Relaxed structures: CrMnRh4Al2

In CrMnRh4Al2, one Cr atom in 4 was replaced by Ni or W. All runs used one cell of 32 atoms, in which the atoms and the lattice relaxed.

CrMnRh4Al2 (P4/mmm), spin-polarized, relaxed in r2SCAN:
{"group": "P4/mmm", "cell": {"a": 4.23, "c": 6.038}, "sites": [["Al", "1b", 0, 0, 0.5], ["Al", "1c", 0.5, 0.5, 0], ["Cr", "1a", 0, 0, 0], ["Mn", "1d", 0.5, 0.5, 0.5], ["Rh", "4i", 0, 0.5, 0.2461]]}

Ni substituting for Cr in CrMnRh4Al2 (P4/mmm), 1 in 4, spin-polarized, relaxed in r2SCAN:
{"group": "I4/mmm", "cell": {"a": 8.458, "c": 12.018}, "sites": [["Al", "4d", 0, 0.5, 0.25], ["Al", "4e", 0, 0, 0.2493], ["Al", "8h", 0.2494, 0.2494, 0], ["Cr", "2b", 0, 0, 0.5], ["Cr", "4c", 0, 0.5, 0], ["Mn", "8f", 0.25, 0.25, 0.25], ["Ni", "2a", 0, 0, 0], ["Rh", "16n", 0, 0.2495, 0.1227], ["Rh", "16n", 0, 0.2498, 0.377]]}

Ni substituting for Cr in CrMnRh4Al2 (P4/mmm), 1 in 4, spin-polarized, relaxed in PBEsol:
{"group": "I4/mmm", "cell": {"a": 8.407, "c": 11.937}, "sites": [["Al", "4d", 0, 0.5, 0.25], ["Al", "4e", 0, 0, 0.2484], ["Al", "8h", 0.2488, 0.2488, 0], ["Cr", "2b", 0, 0, 0.5], ["Cr", "4c", 0, 0.5, 0], ["Mn", "8f", 0.25, 0.25, 0.25], ["Ni", "2a", 0, 0, 0], ["Rh", "16n", 0, 0.249, 0.3765], ["Rh", "16n", 0, 0.2504, 0.1237]]}

W substituting for Cr in CrMnRh4Al2 (P4/mmm), 1 in 4, spin-polarized, relaxed in r2SCAN:
{"group": "I4/mmm", "cell": {"a": 8.518, "c": 12.07}, "sites": [["Al", "4d", 0, 0.5, 0.25], ["Al", "4e", 0, 0, 0.2551], ["Al", "8h", 0.2457, 0.2457, 0.5], ["Cr", "2b", 0, 0, 0.5], ["Cr", "4c", 0, 0.5, 0], ["Mn", "8f", 0.25, 0.25, 0.25], ["Rh", "16n", 0, 0.2474, 0.1228], ["Rh", "16n", 0, 0.252, 0.3754], ["W", "2a", 0, 0, 0]]}

W substituting for Cr in CrMnRh4Al2 (P4/mmm), 1 in 4, spin-polarized, relaxed in PBEsol:
{"group": "I4/mmm", "cell": {"a": 8.458, "c": 12.021}, "sites": [["Al", "4d", 0, 0.5, 0.25], ["Al", "4e", 0, 0, 0.2548], ["Al", "8h", 0.2458, 0.2458, 0.5], ["Cr", "2b", 0, 0, 0.5], ["Cr", "4c", 0, 0.5, 0], ["Mn", "8f", 0.25, 0.25, 0.25], ["Rh", "16n", 0, 0.2482, 0.1235], ["Rh", "16n", 0, 0.252, 0.3751], ["W", "2a", 0, 0, 0]]}
